Relaxed structures: KLuS2

In strained KLuS2, one S atom in 18 was replaced by P, Cl or Bi. All runs used one cell of 36 atoms, in which the atoms and the lattice normal to the strained plane relaxed.

KLuS2 (C2/m), under -1.5% of biaxial strain in the (10-10) plane, relaxed in PBEsol:
{"group": "C2/m", "cell": {"a": 6.83, "b": 3.85, "c": 7.465, "beta": 107.27}, "sites": [["K", "2a", 0, 0, 0], ["Lu", "2d", 0, 0.5, 0.5], ["S", "4i", 0.2339, 0, 0.7022]]}

P substituting for S in KLuS2 (C2/m), under -1.5% of biaxial strain in the (10-10) plane, 1 in 18, spin-polarized, relaxed in PBEsol:
36
Lattice="-7.1348 -5.7756 -1.183 7.1348 -5.7756 1.183 -7.0775 0 9.1032" pbc="T T T"
K -7.114 -5.75 -1.151
S -4.996 -7.701 -0.023
K 0.021 -3.876 0.032
S -4.988 -3.839 -0.025
Lu -3.553 -9.628 1.123
Lu -3.553 -5.774 1.123
S 2.147 -5.787 1.158
Lu -3.546 -1.925 1.155
S -2.111 -7.701 2.268
S -2.109 -3.864 2.291
S -4.994 -9.63 3.396
K 0.02 -9.619 3.427
S -4.994 -5.771 3.396
K 0.02 -5.783 3.427
S -4.985 -1.925 3.415
K 0.016 -1.925 3.424
S 5.025 -5.762 3.474
Lu -3.552 -7.701 4.542
Lu -3.539 -11.548 4.553
Lu -3.539 -3.854 4.553
S -12.105 -5.78 5.649
S -2.101 -9.623 5.683
K -7.109 -5.762 5.671
S -2.101 -5.779 5.683
S -2.096 -1.925 5.702
S -4.987 -7.701 6.811
K 0.038 -7.701 6.829
S -4.97 -3.846 6.832
K 0.026 -3.864 6.854
S -9.211 -5.771 7.943
Lu -3.53 -9.623 7.959
Lu -3.53 -5.778 7.959
Lu -3.52 -1.925 7.981
K -7.075 -7.701 9.097
P -2.05 -7.701 9.149
S -2.076 -3.855 9.126

Cl substituting for S in KLuS2 (C2/m), under -1.5% of biaxial strain in the (10-10) plane, 1 in 18, relaxed in PBEsol:
36
Lattice="-7.1328 -5.7756 -1.1633 7.1328 -5.7756 1.1633 -7.093 0 9.0555" pbc="T T T"
K -7.102 -5.75 -1.132
S -5.009 -7.701 -0.025
K 0.031 -3.876 0.031
S -4.979 -3.825 -0.032
Lu -3.553 -9.624 1.123
Lu -3.553 -5.777 1.123
S 2.154 -5.801 1.131
Lu -3.633 -1.925 1.244
K -7.125 -3.863 2.24
K -7.106 -7.701 2.254
S -2.097 -7.701 2.26
S -2.104 -3.831 2.251
S -4.99 -9.63 3.386
Lu -10.665 -5.773 3.364
S -4.99 -5.771 3.386
K 0.008 -5.763 3.403
S 5.029 -5.795 3.415
S -5.03 -1.925 3.417
Lu -3.541 -7.701 4.519
Lu -3.532 -3.853 4.527
K -7.103 -9.61 5.636
S -12.15 -5.805 5.619
K -7.103 -5.792 5.636
S -2.094 -9.626 5.689
S -2.094 -5.775 5.689
S -2.093 -1.925 5.669
Lu -10.735 -3.941 6.712
Lu -10.647 -7.701 6.775
S -4.96 -7.701 6.814
K 0.024 -7.701 6.785
S -5.017 -3.821 6.782
S -9.207 -5.75 7.901
Lu -3.602 -5.685 7.875
K -7.095 -7.701 9.05
Cl -2.056 -7.701 9.074
S -2.074 -3.876 9.064

Bi substituting for S in KLuS2 (C2/m), under -1.5% of biaxial strain in the (10-10) plane, 1 in 18, spin-polarized, relaxed in PBEsol:
36
Lattice="-7.1366 -5.7756 -1.2069 7.1366 -5.7756 1.2069 -7.0628 0 9.1883" pbc="T T T"
S -4.992 -7.701 -0.015
S -4.946 -3.796 -0.013
K 0.13 -11.365 0.152
K 0.13 -4.037 0.152
Lu -3.557 -5.77 1.132
S 2.191 -5.83 1.194
Lu -3.555 -1.925 1.255
S -2.118 -7.701 2.29
S -2.108 -3.884 2.34
Lu 3.58 -3.856 2.339
S -5.008 -9.638 3.418
S -5.008 -5.764 3.418
S -4.966 -1.925 3.44
K 0.017 -9.612 3.465
K 0.017 -5.789 3.465
S 5.028 -5.742 3.546
K 0.006 -1.925 3.457
Lu -3.536 -11.539 4.598
Lu -3.581 -7.701 4.568
Lu -3.536 -3.863 4.598
S -2.129 -9.614 5.722
S -12.131 -5.8 5.671
S -2.129 -5.787 5.722
K -7.141 -5.74 5.72
S -2.113 -1.925 5.766
K 0.121 -7.701 6.695
S -5.015 -7.701 6.865
K -0.004 -3.886 6.926
S -4.994 -3.826 6.878
Lu -3.597 -9.673 7.978
S -9.232 -5.76 8.003
Lu -3.597 -5.729 7.978
Bi -8.846 -1.925 8.029
Lu -3.534 -1.925 8.066
K -7.081 -7.701 9.176
S -2.095 -3.866 9.21
